Rb2N2O3Se2S (Pm)

This crystal was modelled from Cs2N2O3S3 (Pm; itself made from CsNO3 by substitution) by replacing Cs by Rb, then replacing 66.7% of the S by Se in an ordered pattern.

Method
PBEsol: plane-wave DFT (VASP), gave the structure
HSE06@PBE: hybrid DFT (GPAW), at the PBEsol geometry
mBJ: DFT with a model potential (VASP), at the PBEsol geometry

Computing times, on virtual CPUs of a shared server
Method | k-points | One run
PBEsol (VASP) | 5×5×4 | not given
mBJ (VASP) | 5×5×4 | not given
HSE06@PBE (GPAW) | 3×3×2 | 1.9 min on 4 CPUs
One run is the wall time to compute the 10-atom cell from scratch, at fixed geometry with those k-points, plus any analysis of its bands, orbitals and charges, which differs between methods.

A machine-learned potential finds that this structure, once disturbed, distorts and gains at least 19 meV per atom. The formation energy's elemental references include the S8 molecule.

Structure
data_Rb2N2O3Se2S
_symmetry_space_group_name_H-M 'Pm'
_symmetry_Int_Tables_number 6
_cell_length_a 5.665
_cell_length_b 6.259
_cell_length_c 6.745
_cell_angle_alpha 90
_cell_angle_beta 96.06
_cell_angle_gamma 90
loop_
_atom_site_label
_atom_site_fract_x
_atom_site_fract_y
_atom_site_fract_z
N1 0.9571 0 0.9657
N2 0.0272 0.5 0.475
O1 0.0711 0 0.8174
O2 0.7353 0 0.9492
O3 0.9373 0.5 0.2987
Se1 0.829 0.5 0.6838
S1 0.3288 0.5 0.5359
Se2 0.1242 0 0.2248
Rb1 0.3408 0.5 0.0403
Rb2 0.6492 0 0.5091

Properties
Property | Method and value
Band gap (eV) | PBEsol gives 1.06, HSE06@PBE gives 2.00, mBJ gives 1.75
Formation energy (eV/atom) | PBEsol gives −0.476
Volume per atom (Å³) | PBEsol gives 23.78

In PBEsol the gap is indirect; the valence edge is mainly Se p and S p; the conduction edge is mainly N p and O p. The machine-learned potential SevenNet-l3i5 has no result, as it relaxes the crystal to another structure.